Relaxed structures: InGaPSb

One point defect at a time was put into InGaPSb: Ga-on-In antisite (next to 1 P and 3 Sb); Sb vacancy (next to 1 Ga and 3 In). The perfect cell has 32 atoms. Its lattice was held, and the atoms relaxed.

InGaPSb (R3m), relaxed in PBEsol:
{"group": "R3m", "cell": {"a": 4.229, "c": 41.81}, "sites": [["Ga", "3a", 0, 0, 0.0056], ["Ga", "3a", 0, 0, 0.7437], ["In", "3a", 0, 0, 0.2493], ["In", "3a", 0, 0, 0.5026], ["P", "3a", 0, 0, 0.062], ["P", "3a", 0, 0, 0.563], ["Sb", "3a", 0, 0, 0.3166], ["Sb", "3a", 0, 0, 0.8071]]}

A neutral Ga-on-In antisite (next to 1 P and 3 Sb) in InGaPSb (R3m), 32-atom cell, relaxed in PBEsol:
{"group": "R3m", "cell": {"a": 8.457, "c": 41.81}, "sites": [["Ga", "3a", 0, 0, 0.4943], ["Ga", "3a", 0, 0, 0.756], ["Ga", "3a", 0, 0, 0.9983], ["Ga", "9b", 0.0003, 0.5001, 0.4943], ["Ga", "9b", 0.0018, 0.5009, 0.7553], ["In", "3a", 0, 0, 0.2507], ["In", "9b", 0.0012, 0.5006, 0.9975], ["In", "9b", 0.1684, 0.3367, 0.585], ["P", "3a", 0, 0, 0.4372], ["P", "3a", 0, 0, 0.9411], ["P", "9b", 0.0001, 0.5, 0.4378], ["P", "9b", 0.0001, 0.5001, 0.937], ["Sb", "3a", 0, 0, 0.1833], ["Sb", "3a", 0, 0, 0.6928], ["Sb", "9b", 0.0128, 0.5064, 0.6914], ["Sb", "9b", 0.1671, 0.3343, 0.5171]]}

A neutral Sb vacancy (next to 1 Ga and 3 In) in InGaPSb (R3m), 32-atom cell, spin-polarized, relaxed in PBEsol:
{"group": "R3m", "cell": {"a": 8.457, "c": 41.81}, "sites": [["Ga", "3a", 0, 0, 0.2651], ["Ga", "3a", 0, 0, 0.9941], ["Ga", "9b", 0.1676, 0.3351, 0.3272], ["Ga", "9b", 0.1697, 0.3395, 0.5864], ["In", "3a", 0, 0, 0.5002], ["In", "3a", 0, 0, 0.7546], ["In", "9b", 0.1677, 0.3354, 0.084], ["In", "9b", 0.2001, 0.4002, 0.8326], ["P", "3a", 0, 0, 0.4383], ["P", "3a", 0, 0, 0.9376], ["P", "9b", 0.1679, 0.3358, 0.2699], ["P", "9b", 0.1695, 0.339, 0.7714], ["Sb", "3a", 0, 0, 0.6845], ["Sb", "9b", 0.167, 0.334, 0.0162], ["Sb", "9b", 0.1751, 0.3503, 0.5232]]}
